Relaxed structures: La2Y2Lu2O9

One point defect at a time was put into La2Y2Lu2O9: O vacancy (next to 1 Lu and 3 Y); Lu-on-La antisite (site 2 of 2); Cu interstitial. The perfect cell has 45 atoms. Its lattice was held, and the atoms relaxed.

A neutral O vacancy (next to 1 Lu and 3 Y) in La2Y2Lu2O9 (P3m1), 45-atom cell, relaxed in PBE:
{"group": "P31m", "cell": {"a": 6.484, "c": 17.882}, "sites": [["La", "1a", 0, 0, 0.4154], ["La", "2b", "1/3", "2/3", 0.4168], ["La", "3c", 0, 0.3338, 0.9192], ["Lu", "1a", 0, 0, 0.0869], ["Lu", "1a", 0, 0, 0.749], ["Lu", "2b", "1/3", "2/3", 0.0875], ["Lu", "2b", "1/3", "2/3", 0.7487], ["O", "1a", 0, 0, 0.5557], ["O", "1a", 0, 0, 0.8754], ["O", "2b", "1/3", "2/3", 0.2113], ["O", "2b", "1/3", "2/3", 0.5555], ["O", "2b", "1/3", "2/3", 0.8747], ["O", "3c", 0, 0.3268, 0.1178], ["O", "3c", 0, 0.3331, 0.7774], ["O", "3c", 0, 0.3339, 0.4576], ["O", "3c", 0, 0.6558, 0.0064], ["O", "3c", 0, 0.6662, 0.6681], ["O", "3c", 0, 0.6728, 0.3242], ["Y", "3c", 0, 0.333, 0.5899], ["Y", "3c", 0, 0.335, 0.245]]}

A neutral Lu-on-La antisite (site 2 of 2) in La2Y2Lu2O9 (P3m1), 45-atom cell, relaxed in PBE:
{"group": "P31m", "cell": {"a": 6.484, "c": 17.882}, "sites": [["La", "2b", "1/3", "2/3", 0.4168], ["La", "3c", 0, 0.3332, 0.9197], ["Lu", "1a", 0, 0, 0.0868], ["Lu", "1a", 0, 0, 0.4207], ["Lu", "1a", 0, 0, 0.7476], ["Lu", "2b", "1/3", "2/3", 0.0914], ["Lu", "2b", "1/3", "2/3", 0.7487], ["O", "1a", 0, 0, 0.2093], ["O", "1a", 0, 0, 0.5502], ["O", "1a", 0, 0, 0.8739], ["O", "2b", "1/3", "2/3", 0.2163], ["O", "2b", "1/3", "2/3", 0.553], ["O", "2b", "1/3", "2/3", 0.8746], ["O", "3c", 0, 0.3189, 0.4541], ["O", "3c", 0, 0.335, 0.1179], ["O", "3c", 0, 0.3356, 0.776], ["O", "3c", 0, 0.6709, 0.0055], ["O", "3c", 0, 0.6754, 0.6652], ["O", "3c", 0, 0.6885, 0.3282], ["Y", "3c", 0, 0.3245, 0.2491], ["Y", "3c", 0, 0.3285, 0.5875]]}

A neutral Cu interstitial in La2Y2Lu2O9 (P3m1), 45-atom cell, spin-polarized, relaxed in PBE:
46
Lattice="5.615 3.2418 0 5.615 -3.2418 0 0 0 -17.8817" pbc="T T T"
La 5.581 1.092 -16.668
La 7.432 -2.116 -16.468
La 9.335 1.084 -16.417
O 3.758 0.072 -15.696
O 7.369 0.112 -15.664
O 5.595 3.124 -15.647
O 7.413 -2.048 -14.099
O 3.721 -2.145 -13.994
Lu 3.54 0.001 -13.504
Lu 5.654 -3.182 -13.41
Lu 7.56 0.004 -13.412
O 5.562 0.977 -13.405
O 1.903 -0.727 -12.179
O 9.141 -1.083 -12.011
O 5.497 -1.488 -11.874
Y 5.358 0.936 -11.089
Y 7.398 -2.207 -10.571
Y 9.419 0.946 -10.507
O 7.316 0.121 -10.392
O 3.771 -0.042 -9.982
O 5.593 2.918 -9.939
Cu 6.996 1.636 -9.144
O 7.428 -1.932 -8.257
O 9.397 0.91 -8.184
La 3.607 -0.075 -7.562
O 5.577 0.969 -7.647
La 0.039 0.002 -7.316
La 7.526 -0.035 -7.025
O 1.989 -0.981 -5.67
O 5.623 -1.243 -5.627
O 9.35 -1.047 -5.604
Y 3.792 -2.142 -4.319
Y 1.878 1.044 -4.306
Y 5.551 1.087 -4.315
O 3.766 0.007 -3.657
O 7.451 0.036 -3.747
O 5.633 3.191 -3.662
O 7.479 -2.138 -2.014
O 9.36 1.078 -2.035
O 5.594 1.071 -1.89
Lu 7.511 0.009 -1.569
Lu 5.613 -3.216 -1.513
Lu 3.698 -0.026 -1.504
O 5.566 -1.155 -0.052
O 1.902 -1.029 -0.096
O 9.276 -1.016 -0.059
